Relaxed structures: In2CS

One point defect at a time was put into In2CS: S-on-C antisite; In vacancy (4-fold site). The perfect cell has 28 atoms. Its lattice was held, and the atoms relaxed.

A neutral S-on-C antisite in In2CS (R3m), 28-atom cell, relaxed in PBEsol (Quantum ESPRESSO):
{"group": "R3", "cell": {"a": 10.029, "c": 19.802}, "sites": [["C", "9b", 0.0475, 0.2335, 0.5068], ["C", "9b", 0.1419, 0.711, 0.8367], ["In", "3a", 0, 0, 0.1919], ["In", "3a", 0, 0, 0.7369], ["In", "9b", 0.0529, 0.2653, 0.8647], ["In", "9b", 0.0553, 0.2392, 0.3986], ["In", "9b", 0.1406, 0.7133, 0.1961], ["In", "9b", 0.1415, 0.7163, 0.7281], ["S", "3a", 0, 0, 0.3327], ["S", "3a", 0, 0, 0.899], ["S", "9b", 0.0503, 0.2487, 0.0032], ["S", "9b", 0.1379, 0.7154, 0.329]]}

A neutral In vacancy (4-fold site) in In2CS (R3m), 28-atom cell, spin-polarized, relaxed in PBEsol (Quantum ESPRESSO):
{"group": "R3", "cell": {"a": 10.029, "c": 19.802}, "sites": [["C", "3a", 0, 0, 0.1465], ["C", "9b", 0.0482, 0.2373, 0.7923], ["C", "9b", 0.1425, 0.7147, 0.1242], ["In", "3a", 0, 0, 0.4804], ["In", "9b", 0.0471, 0.2396, 0.1505], ["In", "9b", 0.0592, 0.2459, 0.6825], ["In", "9b", 0.1343, 0.7184, 0.0143], ["In", "9b", 0.1427, 0.7155, 0.4879], ["S", "3a", 0, 0, 0.62], ["S", "9b", 0.0492, 0.2402, 0.2882], ["S", "9b", 0.1571, 0.7122, 0.6213]]}
